Computed properties of Sr2IrO3 (Immm)

Sr2IrO3 was modelled from Ba2IrO3 (Immm) by replacing Ba by Sr.

How was it computed?
r2SCAN: meta-GGA DFT (our DFT code), gave the structure
HSE06: hybrid DFT (our DFT code), relaxed for itself
PBEsol: plane-wave DFT (our DFT code), relaxed for itself
SevenNet-0: machine-learned potential, relaxed for itself

Computing times, on virtual CPUs of a shared AMD EPYC server
Method | k-points | One run
r2SCAN (our DFT code) | 10×10×10 | 63 s on 1 CPU
PBEsol (our DFT code) | 10×10×10 | 48 s on 1 CPU
r2SCAN (our DFT code, second run) | 10×10×10 | 38 s on 1 CPU
r2SCAN-L (VASP) | 10×10×10 | not given
HSE06 (our DFT code) | 8×8×8 | 53 s on 4 CPUs
SevenNet-0 | n/a | under 1 s on 1 CPU
One run is the wall time to compute the 6-atom cell from scratch, at fixed geometry with those k-points, plus any analysis of its bands, orbitals and charges, which differs between methods.

HSE06 tends to make a metal's bands too wide and its moments too large, so a GGA is often nearer to measurement. The density of states is a broadened average over interpolated bands, and can be 20% or more from the value at the Fermi level itself.

What does the calculation predict?
Property | Method and value
Formation energy (eV/atom) | r2SCAN gives −2.198, HSE06 gives −1.993, PBEsol gives −2.056, SevenNet-0 gives −1.968
Volume per atom (Å³) | r2SCAN gives 15.14, HSE06 gives 15.06, PBEsol gives 14.80, SevenNet-0 gives 15.57
Bulk modulus (GPa) | PBEsol gives 122, SevenNet-0 gives 98
Density of states at E_F (states/eV per atom) | r2SCAN gives 0.26, HSE06 gives 0.22, PBEsol gives 0.25
Shear modulus (GPa) | PBEsol gives 68, SevenNet-0 gives 41
Debye temperature from elasticity (K) | PBEsol gives 399, SevenNet-0 gives 313

It has no band gap in r2SCAN, and the states at the Fermi level are mainly Ir d and O p. It has none in HSE06 either.

What is known of its stability?
At 0 K, r2SCAN finds no imaginary vibration at the zone centre, though SevenNet-0 finds it unstable, with imaginary vibration in a supercell of 24 atoms (down to 67i cm⁻¹).

Where are the atoms?
The crystal is orthorhombic (Immm). Its primitive cell in POSCAR format:
Sr2IrO3
1.0
-3.8271 0 0
0 3.6638 0
1.9135 -1.8319 -6.4779
O Sr Ir
3 2 1
Direct
0.5 0 0
0.8386 0.8386 0.6773
0.1614 0.1614 0.3227
0.6486 0.6486 0.2972
0.3514 0.3514 0.7028
0 0 0